BaScGa2O6 (R-3)

BaScGa2O6 was built from BaScB2O6 (R-3) by replacing B by Ga.

The geometry is from r2SCAN (VASP, 520 eV cutoff) under symmetry constraints. Values from the machine-learned potential MACE-MPA-0 follow a separate relaxation.

Computing times, on virtual CPUs of a shared Intel Xeon server
Method | k-points | One run
r2SCAN (VASP) | 7×7×7 | 4.3 min on 4 CPUs
SCAN (VASP) | 7×7×7 | 14 min on 2 CPUs
OFR2 (VASP) | 7×7×7 | 2.3 min on 6 CPUs
MACE-MPA-0 | n/a | under 1 s on 1 CPU
One run is the wall time to compute the 10-atom cell from scratch, at fixed geometry with those k-points, plus any analysis of its bands, orbitals and charges, which differs between methods.

An atom moved by 1.2 Å as the cell relaxed, so its bonds may not be those that it was built with. The density of states is a broadened average over interpolated bands, and can be 20% or more from the value at the Fermi level itself.

Property | r2SCAN | MACE-MPA-0
Formation energy (eV/atom) | −2.488 | −2.462
Volume per atom (Å³) | 15.03 | 15.83
Bulk modulus (GPa) | n/a | 96
Density of states at E_F (states/eV per atom) | 1.30 | n/a

It has no band gap in r2SCAN, and the states at the Fermi level are mainly O p. The hybrid HSE06 in the program VASP has no result, as it failed a test of convergence.

At 0 K, MACE-MPA-0 finds no imaginary vibration in a supercell of 80 atoms.

data_BaScGa2O6
_symmetry_space_group_name_H-M 'R-3'
_symmetry_Int_Tables_number 148
_cell_length_a 5.26
_cell_length_b 5.26
_cell_length_c 18.82
_cell_angle_alpha 90
_cell_angle_beta 90
_cell_angle_gamma 120
loop_
_atom_site_label
_atom_site_fract_x
_atom_site_fract_y
_atom_site_fract_z
Ga1 0 0 0.1754
O1 0.3411 0.0204 0.222
Sc1 0 0 0.5
Ba1 0 0 0